Relaxed structures: CdHfN2

Biaxial strain was applied to CdHfN2 in the (0001) plane. Positive strain is tensile. Indices refer to the conventional cell of the ordered crystal (R-3m). The atoms and the rest of the lattice relaxed, so that the only stress is the imposed one.

CdHfN2 (R-3m), relaxed in r2SCAN (our DFT code):
{"group": "R-3m", "cell": {"a": 3.286, "c": 16.266}, "sites": [["Cd", "3a", 0, 0, 0], ["Hf", "3b", 0, 0, 0.5], ["N", "6c", 0, 0, 0.2369]]}

CdHfN2 (R-3m), relaxed in LDA (GPAW):
{"group": "R-3m", "cell": {"a": 3.25, "c": 15.877}, "sites": [["Cd", "3a", 0, 0, 0], ["Hf", "3b", 0, 0, 0.5], ["N", "6c", 0, 0, 0.2375]]}

CdHfN2 (R-3m), relaxed in SCAN+rVV10 (VASP):
{"group": "R-3m", "cell": {"a": 3.267, "c": 16.204}, "sites": [["Cd", "3a", 0, 0, 0], ["Hf", "3b", 0, 0, 0.5], ["N", "6c", 0, 0, 0.2363]]}

CdHfN2 (R-3m), relaxed in r2SCAN+SOC (our DFT code):
{"group": "R-3m", "cell": {"a": 3.284, "c": 16.265}, "sites": [["Cd", "3a", 0, 0, 0], ["Hf", "3b", 0, 0, 0.5], ["N", "6c", 0, 0, 0.2369]]}

CdHfN2 (R-3m), relaxed in HSE06 (VASP):
{"group": "R-3m", "cell": {"a": 3.274, "c": 16.246}, "sites": [["Cd", "3a", 0, 0, 0], ["Hf", "3b", 0, 0, 0.5], ["N", "6c", 0, 0, 0.2364]]}

CdHfN2 (R-3m), relaxed in HSE12 (VASP):
{"group": "R-3m", "cell": {"a": 3.266, "c": 16.214}, "sites": [["Cd", "3a", 0, 0, 0], ["Hf", "3b", 0, 0, 0.5], ["N", "6c", 0, 0, 0.2365]]}

CdHfN2 (R-3m), relaxed in WC (SIESTA):
{"group": "R-3m", "cell": {"a": 3.282, "c": 16.191}, "sites": [["Cd", "3a", 0, 0, 0], ["Hf", "3b", 0, 0, 0.5], ["N", "6c", 0, 0, 0.2367]]}

CdHfN2 (R-3m), -1.6% biaxial strain in the (0001) plane, relaxed in r2SCAN (our DFT code):
{"group": "R-3m", "cell": {"a": 3.233, "c": 16.442}, "sites": [["Cd", "3a", 0, 0, 0], ["Hf", "3b", 0, 0, 0.5], ["N", "6c", 0, 0, 0.2372]]}

CdHfN2 (R-3m), -1.6% biaxial strain in the (0001) plane, relaxed in PBEsol (our DFT code):
{"group": "R-3m", "cell": {"a": 3.224, "c": 16.293}, "sites": [["Cd", "3a", 0, 0, 0], ["Hf", "3b", 0, 0, 0.5], ["N", "6c", 0, 0, 0.2374]]}

CdHfN2 (R-3m), -1.6% biaxial strain in the (0001) plane, relaxed in LDA (GPAW):
{"group": "R-3m", "cell": {"a": 3.198, "c": 16.081}, "sites": [["Cd", "3a", 0, 0, 0], ["Hf", "3b", 0, 0, 0.5], ["N", "6c", 0, 0, 0.2378]]}

CdHfN2 (R-3m), -1.6% biaxial strain in the (0001) plane, relaxed in SCAN+rVV10 (VASP):
{"group": "R-3m", "cell": {"a": 3.215, "c": 16.397}, "sites": [["Cd", "3a", 0, 0, 0], ["Hf", "3b", 0, 0, 0.5], ["N", "6c", 0, 0, 0.2366]]}

CdHfN2 (R-3m), -1.6% biaxial strain in the (0001) plane, relaxed in r2SCAN+SOC (our DFT code):
{"group": "R-3m", "cell": {"a": 3.231, "c": 16.441}, "sites": [["Cd", "3a", 0, 0, 0], ["Hf", "3b", 0, 0, 0.5], ["N", "6c", 0, 0, 0.2372]]}

CdHfN2 (R-3m), -1.6% biaxial strain in the (0001) plane, relaxed in HSE06 (VASP):
{"group": "R-3m", "cell": {"a": 3.221, "c": 16.416}, "sites": [["Cd", "3a", 0, 0, 0], ["Hf", "3b", 0, 0, 0.5], ["N", "6c", 0, 0, 0.2367]]}

CdHfN2 (R-3m), -1.6% biaxial strain in the (0001) plane, relaxed in HSE12 (VASP):
{"group": "R-3m", "cell": {"a": 3.214, "c": 16.382}, "sites": [["Cd", "3a", 0, 0, 0], ["Hf", "3b", 0, 0, 0.5], ["N", "6c", 0, 0, 0.2368]]}

CdHfN2 (R-3m), -1.6% biaxial strain in the (0001) plane, relaxed in WC (SIESTA):
{"group": "R-3m", "cell": {"a": 3.229, "c": 16.389}, "sites": [["Cd", "3a", 0, 0, 0], ["Hf", "3b", 0, 0, 0.5], ["N", "6c", 0, 0, 0.237]]}

CdHfN2 (R-3m), -0.8% biaxial strain in the (0001) plane, relaxed in r2SCAN (our DFT code):
{"group": "R-3m", "cell": {"a": 3.259, "c": 16.353}, "sites": [["Cd", "3a", 0, 0, 0], ["Hf", "3b", 0, 0, 0.5], ["N", "6c", 0, 0, 0.2371]]}

CdHfN2 (R-3m), -0.8% biaxial strain in the (0001) plane, relaxed in PBEsol (our DFT code):
{"group": "R-3m", "cell": {"a": 3.25, "c": 16.196}, "sites": [["Cd", "3a", 0, 0, 0], ["Hf", "3b", 0, 0, 0.5], ["N", "6c", 0, 0, 0.2372]]}

CdHfN2 (R-3m), -0.8% biaxial strain in the (0001) plane, relaxed in LDA (GPAW):
{"group": "R-3m", "cell": {"a": 3.224, "c": 15.979}, "sites": [["Cd", "3a", 0, 0, 0], ["Hf", "3b", 0, 0, 0.5], ["N", "6c", 0, 0, 0.2377]]}

CdHfN2 (R-3m), -0.8% biaxial strain in the (0001) plane, relaxed in SCAN+rVV10 (VASP):
{"group": "R-3m", "cell": {"a": 3.241, "c": 16.302}, "sites": [["Cd", "3a", 0, 0, 0], ["Hf", "3b", 0, 0, 0.5], ["N", "6c", 0, 0, 0.2364]]}

CdHfN2 (R-3m), -0.8% biaxial strain in the (0001) plane, relaxed in r2SCAN+SOC (our DFT code):
{"group": "R-3m", "cell": {"a": 3.258, "c": 16.352}, "sites": [["Cd", "3a", 0, 0, 0], ["Hf", "3b", 0, 0, 0.5], ["N", "6c", 0, 0, 0.237]]}

CdHfN2 (R-3m), -0.8% biaxial strain in the (0001) plane, relaxed in HSE06 (VASP):
{"group": "R-3m", "cell": {"a": 3.247, "c": 16.331}, "sites": [["Cd", "3a", 0, 0, 0], ["Hf", "3b", 0, 0, 0.5], ["N", "6c", 0, 0, 0.2365]]}

CdHfN2 (R-3m), -0.8% biaxial strain in the (0001) plane, relaxed in HSE12 (VASP):
{"group": "R-3m", "cell": {"a": 3.24, "c": 16.298}, "sites": [["Cd", "3a", 0, 0, 0], ["Hf", "3b", 0, 0, 0.5], ["N", "6c", 0, 0, 0.2366]]}

CdHfN2 (R-3m), -0.8% biaxial strain in the (0001) plane, relaxed in WC (SIESTA):
{"group": "R-3m", "cell": {"a": 3.255, "c": 16.29}, "sites": [["Cd", "3a", 0, 0, 0], ["Hf", "3b", 0, 0, 0.5], ["N", "6c", 0, 0, 0.2368]]}

CdHfN2 (R-3m), +0.8% biaxial strain in the (0001) plane, relaxed in r2SCAN (our DFT code):
{"group": "R-3m", "cell": {"a": 3.312, "c": 16.18}, "sites": [["Cd", "3a", 0, 0, 0], ["Hf", "3b", 0, 0, 0.5], ["N", "6c", 0, 0, 0.2368]]}

CdHfN2 (R-3m), +0.8% biaxial strain in the (0001) plane, relaxed in PBEsol (our DFT code):
{"group": "R-3m", "cell": {"a": 3.302, "c": 16.005}, "sites": [["Cd", "3a", 0, 0, 0], ["Hf", "3b", 0, 0, 0.5], ["N", "6c", 0, 0, 0.2369]]}

CdHfN2 (R-3m), +0.8% biaxial strain in the (0001) plane, relaxed in LDA (GPAW):
{"group": "R-3m", "cell": {"a": 3.276, "c": 15.776}, "sites": [["Cd", "3a", 0, 0, 0], ["Hf", "3b", 0, 0, 0.5], ["N", "6c", 0, 0, 0.2374]]}

CdHfN2 (R-3m), +0.8% biaxial strain in the (0001) plane, relaxed in SCAN+rVV10 (VASP):
{"group": "R-3m", "cell": {"a": 3.293, "c": 16.105}, "sites": [["Cd", "3a", 0, 0, 0], ["Hf", "3b", 0, 0, 0.5], ["N", "6c", 0, 0, 0.2362]]}

CdHfN2 (R-3m), +0.8% biaxial strain in the (0001) plane, relaxed in r2SCAN+SOC (our DFT code):
{"group": "R-3m", "cell": {"a": 3.31, "c": 16.178}, "sites": [["Cd", "3a", 0, 0, 0], ["Hf", "3b", 0, 0, 0.5], ["N", "6c", 0, 0, 0.2368]]}

CdHfN2 (R-3m), +0.8% biaxial strain in the (0001) plane, relaxed in HSE06 (VASP):
{"group": "R-3m", "cell": {"a": 3.3, "c": 16.162}, "sites": [["Cd", "3a", 0, 0, 0], ["Hf", "3b", 0, 0, 0.5], ["N", "6c", 0, 0, 0.2362]]}

CdHfN2 (R-3m), +0.8% biaxial strain in the (0001) plane, relaxed in HSE12 (VASP):
{"group": "R-3m", "cell": {"a": 3.293, "c": 16.131}, "sites": [["Cd", "3a", 0, 0, 0], ["Hf", "3b", 0, 0, 0.5], ["N", "6c", 0, 0, 0.2364]]}

CdHfN2 (R-3m), +0.8% biaxial strain in the (0001) plane, relaxed in WC (SIESTA):
{"group": "R-3m", "cell": {"a": 3.308, "c": 16.097}, "sites": [["Cd", "3a", 0, 0, 0], ["Hf", "3b", 0, 0, 0.5], ["N", "6c", 0, 0, 0.2366]]}

CdHfN2 (R-3m), +1.6% biaxial strain in the (0001) plane, relaxed in r2SCAN (our DFT code):
{"group": "R-3m", "cell": {"a": 3.338, "c": 16.094}, "sites": [["Cd", "3a", 0, 0, 0], ["Hf", "3b", 0, 0, 0.5], ["N", "6c", 0, 0, 0.2366]]}

CdHfN2 (R-3m), +1.6% biaxial strain in the (0001) plane, relaxed in PBEsol (our DFT code):
{"group": "R-3m", "cell": {"a": 3.328, "c": 15.911}, "sites": [["Cd", "3a", 0, 0, 0], ["Hf", "3b", 0, 0, 0.5], ["N", "6c", 0, 0, 0.2368]]}

CdHfN2 (R-3m), +1.6% biaxial strain in the (0001) plane, relaxed in LDA (GPAW):
{"group": "R-3m", "cell": {"a": 3.302, "c": 15.677}, "sites": [["Cd", "3a", 0, 0, 0], ["Hf", "3b", 0, 0, 0.5], ["N", "6c", 0, 0, 0.2372]]}

CdHfN2 (R-3m), +1.6% biaxial strain in the (0001) plane, relaxed in SCAN+rVV10 (VASP):
{"group": "R-3m", "cell": {"a": 3.319, "c": 16.016}, "sites": [["Cd", "3a", 0, 0, 0], ["Hf", "3b", 0, 0, 0.5], ["N", "6c", 0, 0, 0.2361]]}

CdHfN2 (R-3m), +1.6% biaxial strain in the (0001) plane, relaxed in r2SCAN+SOC (our DFT code):
{"group": "R-3m", "cell": {"a": 3.337, "c": 16.092}, "sites": [["Cd", "3a", 0, 0, 0], ["Hf", "3b", 0, 0, 0.5], ["N", "6c", 0, 0, 0.2366]]}

CdHfN2 (R-3m), +1.6% biaxial strain in the (0001) plane, relaxed in HSE06 (VASP):
{"group": "R-3m", "cell": {"a": 3.326, "c": 16.079}, "sites": [["Cd", "3a", 0, 0, 0], ["Hf", "3b", 0, 0, 0.5], ["N", "6c", 0, 0, 0.2361]]}

CdHfN2 (R-3m), +1.6% biaxial strain in the (0001) plane, relaxed in HSE12 (VASP):
{"group": "R-3m", "cell": {"a": 3.319, "c": 16.049}, "sites": [["Cd", "3a", 0, 0, 0], ["Hf", "3b", 0, 0, 0.5], ["N", "6c", 0, 0, 0.2362]]}

CdHfN2 (R-3m), +1.6% biaxial strain in the (0001) plane, relaxed in WC (SIESTA):
{"group": "R-3m", "cell": {"a": 3.334, "c": 16.003}, "sites": [["Cd", "3a", 0, 0, 0], ["Hf", "3b", 0, 0, 0.5], ["N", "6c", 0, 0, 0.2364]]}

CdHfN2 (R-3m), +1.6% biaxial strain in the (0001) plane, other dimensions held, relaxed in r2SCAN (our DFT code):
{"group": "R-3m", "cell": {"a": 3.338, "c": 16.267}, "sites": [["Cd", "3a", 0, 0, 0], ["Hf", "3b", 0, 0, 0.5], ["N", "6c", 0, 0, 0.2363]]}

CdHfN2 (R-3m), +1.6% biaxial strain in the (0001) plane, other dimensions held, relaxed in PBEsol (our DFT code):
{"group": "R-3m", "cell": {"a": 3.328, "c": 16.1}, "sites": [["Cd", "3a", 0, 0, 0], ["Hf", "3b", 0, 0, 0.5], ["N", "6c", 0, 0, 0.2365]]}

CdHfN2 (R-3m), +1.6% biaxial strain in the (0001) plane, other dimensions held, relaxed in LDA (GPAW):
{"group": "R-3m", "cell": {"a": 3.302, "c": 15.878}, "sites": [["Cd", "3a", 0, 0, 0], ["Hf", "3b", 0, 0, 0.5], ["N", "6c", 0, 0, 0.2369]]}

CdHfN2 (R-3m), +1.6% biaxial strain in the (0001) plane, other dimensions held, relaxed in SCAN+rVV10 (VASP):
{"group": "R-3m", "cell": {"a": 3.319, "c": 16.203}, "sites": [["Cd", "3a", 0, 0, 0], ["Hf", "3b", 0, 0, 0.5], ["N", "6c", 0, 0, 0.2357]]}

CdHfN2 (R-3m), +1.6% biaxial strain in the (0001) plane, other dimensions held, relaxed in r2SCAN+SOC (our DFT code):
{"group": "R-3m", "cell": {"a": 3.337, "c": 16.265}, "sites": [["Cd", "3a", 0, 0, 0], ["Hf", "3b", 0, 0, 0.5], ["N", "6c", 0, 0, 0.2363]]}

CdHfN2 (R-3m), +1.6% biaxial strain in the (0001) plane, other dimensions held, relaxed in HSE06 (VASP):
{"group": "R-3m", "cell": {"a": 3.326, "c": 16.246}, "sites": [["Cd", "3a", 0, 0, 0], ["Hf", "3b", 0, 0, 0.5], ["N", "6c", 0, 0, 0.2358]]}

CdHfN2 (R-3m), +1.6% biaxial strain in the (0001) plane, other dimensions held, relaxed in HSE12 (VASP):
{"group": "R-3m", "cell": {"a": 3.319, "c": 16.215}, "sites": [["Cd", "3a", 0, 0, 0], ["Hf", "3b", 0, 0, 0.5], ["N", "6c", 0, 0, 0.236]]}

CdHfN2 (R-3m), +1.6% biaxial strain in the (0001) plane, other dimensions held, relaxed in WC (SIESTA):
{"group": "R-3m", "cell": {"a": 3.334, "c": 16.191}, "sites": [["Cd", "3a", 0, 0, 0], ["Hf", "3b", 0, 0, 0.5], ["N", "6c", 0, 0, 0.2361]]}
